Relaxed structures: Mg8LaZn4

In Mg8LaZn4, one Mg atom in 16 (12-fold site) was replaced by Li or Al. All runs used one cell of 26 atoms, in which the atoms and the lattice relaxed.

Mg8LaZn4 (C2/m), relaxed in r2SCAN:
{"group": "C2/m", "cell": {"a": 11.224, "b": 9.838, "c": 5.455, "beta": 118.88}, "sites": [["La", "2a", 0, 0, 0], ["Mg", "4g", 0, 0.349, 0], ["Mg", "4h", 0, 0.2159, 0.5], ["Mg", "4i", 0.1511, 0.5, 0.6522], ["Mg", "4i", 0.2161, 0, 0.7162], ["Zn", "4e", 0.25, 0.25, 0], ["Zn", "4f", 0.25, 0.25, 0.5]]}

Mg8LaZn4 (C2/m), relaxed in PBEsol:
{"group": "C2/m", "cell": {"a": 11.164, "b": 9.784, "c": 5.424, "beta": 118.87}, "sites": [["La", "2a", 0, 0, 0], ["Mg", "4g", 0, 0.3482, 0], ["Mg", "4h", 0, 0.215, 0.5], ["Mg", "4i", 0.1518, 0.5, 0.6529], ["Mg", "4i", 0.2152, 0, 0.7153], ["Zn", "4e", 0.25, 0.25, 0], ["Zn", "4f", 0.25, 0.25, 0.5]]}

Li substituting for Mg (12-fold site) in Mg8LaZn4 (C2/m), 1 in 16, relaxed in r2SCAN:
26
Lattice="-4.8991 -4.896 2.7103 -4.8991 4.896 -2.7103 -4.8991 -4.9241 -8.1814" pbc="T T T"
Zn -7.348 -2.481 -9.522
Mg -11.278 -4.916 -8.185
Mg -9.821 -2.079 -8.165
Mg -7.656 -0.021 -8.169
Mg -8.307 -4.909 -8.135
Zn -7.344 -7.342 -6.805
Zn -7.349 -2.495 -6.797
Mg -9.779 -6.399 -5.456
Li -7.058 -4.917 -5.458
Mg -9.779 -3.436 -5.461
Mg -4.922 -2.859 -5.462
Mg -6.379 -0.023 -5.442
Zn -7.349 -7.339 -4.12
Zn -7.344 -2.492 -4.112
Mg -8.307 -4.925 -2.782
La -4.904 -4.898 -2.727
Mg -9.796 -2.137 -2.733
Mg -4.899 -1.488 -2.747
Mg -7.682 -0.007 -2.723
Mg -4.899 1.474 -2.699
La -4.904 4.884 -2.719
Zn -7.348 -7.353 -1.394
Zn -7.343 -2.46 -1.376
Zn -2.444 -2.45 -1.36
Mg -7.029 -4.903 -0.013
Mg -4.897 -2.773 -0.002

Li substituting for Mg (12-fold site) in Mg8LaZn4 (C2/m), 1 in 16, relaxed in PBEsol:
26
Lattice="-4.8715 -4.8675 2.6954 -4.8715 4.8675 -2.6954 -4.8715 -4.8946 -8.1348" pbc="T T T"
Zn -7.309 -2.464 -9.469
Mg -11.22 -4.882 -8.139
Mg -8.25 -4.877 -8.081
Mg -9.772 -2.039 -8.119
Mg -7.616 -0.02 -8.123
Zn -7.301 -7.295 -6.769
Zn -7.307 -2.482 -6.761
Mg -9.72 -6.367 -5.422
Li -7.015 -4.888 -5.427
Mg -9.721 -3.408 -5.432
Mg -4.9 -2.869 -5.431
Mg -6.349 -0.026 -5.41
Zn -7.307 -7.294 -4.094
Zn -7.301 -2.481 -4.086
Mg -8.25 -4.899 -2.773
La -4.875 -4.868 -2.706
Mg -9.742 -2.117 -2.718
Mg -4.872 -1.487 -2.734
Mg -7.647 -0.007 -2.708
Mg -4.872 1.474 -2.681
Zn -7.309 -7.312 -1.385
Zn -7.303 -2.444 -1.366
Zn -2.432 -2.437 -1.354
Mg -6.983 -4.874 -0.012
Mg -4.87 -2.764 -0.002
La -9.747 -0.013 -0.014

Al substituting for Mg (12-fold site) in Mg8LaZn4 (C2/m), 1 in 16, relaxed in r2SCAN:
26
Lattice="-4.9033 -4.8767 2.7151 -4.9033 4.8767 -2.7151 -4.9033 -4.8803 -8.1515" pbc="T T T"
Zn -7.371 -2.438 -9.504
Mg -9.812 -2.083 -8.155
Mg -8.323 -4.883 -8.092
La -4.932 -4.875 -8.121
Mg -7.637 -0.003 -8.15
Zn -7.35 -7.277 -6.789
Zn -7.345 -2.483 -6.797
Mg -9.763 -6.34 -5.437
Al -6.986 -4.879 -5.435
Mg -9.763 -3.419 -5.432
Mg -4.909 -2.799 -5.429
Mg -6.381 -0.013 -5.426
Zn -7.345 -7.276 -4.073
Zn -7.35 -2.481 -4.081
Zn -2.468 -2.444 -4.08
Mg -8.323 -4.875 -2.777
La -4.932 -4.884 -2.749
Mg -9.814 -2.106 -2.718
Mg -4.92 -1.479 -2.72
Mg -7.696 -0.001 -2.717
Mg -4.92 1.478 -2.714
Zn -7.37 -2.437 -1.357
Zn -2.467 -2.441 -1.361
Mg -7.05 -4.878 -0.002
Mg -4.911 -2.772 -0.001
Mg -6.381 0.011 -0.007

Al substituting for Mg (12-fold site) in Mg8LaZn4 (C2/m), 1 in 16, relaxed in PBEsol:
26
Lattice="-4.8748 -4.8507 2.7036 -4.8748 4.8507 -2.7036 -4.8748 -4.855 -8.1184" pbc="T T T"
Zn -7.327 -2.427 -9.466
Mg -8.271 -4.859 -8.063
La -4.907 -4.85 -8.085
Mg -9.751 -2.069 -8.122
Mg -7.602 -0.003 -8.117
Zn -7.304 -7.239 -6.763
Zn -7.298 -2.471 -6.771
Mg -9.709 -6.314 -5.416
Al -6.935 -4.854 -5.413
Mg -9.709 -3.394 -5.41
Mg -4.877 -2.789 -5.408
Mg -6.353 -0.013 -5.404
Zn -7.298 -7.237 -4.055
Zn -7.304 -2.469 -4.062
Zn -2.452 -2.43 -4.063
Mg -8.271 -4.849 -2.762
La -4.907 -4.858 -2.741
Mg -9.757 -2.087 -2.708
Mg -4.891 -1.478 -2.709
Mg -7.66 -0.001 -2.706
Mg -4.891 1.476 -2.702
Zn -7.328 -2.425 -1.351
Zn -2.453 -2.428 -1.356
Mg -7.001 -4.852 -0.002
Mg -4.883 -2.766 0
Mg -6.353 0.011 -0.007
